Crystal record: CrNi3 (P-6m2)

The starting structure is that of CrCo3 (P-6m2), with Co replaced by Ni.

How was it computed?
Structure relaxed by PBEsol in a DFT program. Also run on that structure: r2SCAN. Relaxed separately: the machine-learned potential SevenNet-l3i5.

Computing times, on virtual CPUs of a shared Intel Xeon (Granite Rapids) server
Method | k-points | One run
PBEsol | 19×19×5 | 52 s on 4 CPUs
r2SCAN | 19×19×5 | 2.8 min on 1 CPU
SevenNet-l3i5 | n/a | under 1 s on 1 CPU
One run is the wall time to compute the 4-atom cell from scratch, at fixed geometry with those k-points, plus any analysis of its bands, orbitals and charges, which differs between methods.

The density of states is a broadened average over interpolated bands, and can be 20% or more from the value at the Fermi level itself. The Fermi velocity is from interpolated bands, which at times puts it 10 to 20% too low. The spins were started parallel, and another order may lie lower.

Where are the atoms?
The crystal is hexagonal (P-6m2). Its primitive cell in fractional coordinates:
a, b, c = 2.467, 2.467, 8.004 Å; α, β, γ = 90°, 90°, 120°
Cr 0.6667 0.3333 0
Ni 0.6667 0.3333 0.5
Ni 0.3333 0.6667 0.2464
Ni 0.3333 0.6667 0.7536

What does the calculation predict?
Property | Method and value
Formation energy (eV/atom) | PBEsol gives 0.041, SevenNet-l3i5 gives 0.009
Spin moment per atom (μB) | PBEsol gives 0.19, r2SCAN gives 0.45
Volume per atom (Å³) | PBEsol gives 10.54, SevenNet-l3i5 gives 11.02
Bulk modulus (GPa) | SevenNet-l3i5 gives 252
Density of states at E_F (states/eV per atom) | PBEsol gives 1.50, r2SCAN gives 1.17
Highest phonon at Γ (cm⁻¹) | PBEsol gives 326, SevenNet-l3i5 gives 313
Mean Fermi velocity (10⁵ m/s) | PBEsol gives 2.2, r2SCAN gives 2.9

It has no band gap in PBEsol, and the states at the Fermi level are mainly Ni d and Cr d. The force field MEAM disagrees on the bulk modulus, giving 182 GPa.

What is known of its stability?
At 0 K, PBEsol finds no imaginary vibration at the zone centre. In PBEsol it is unstable against its elements.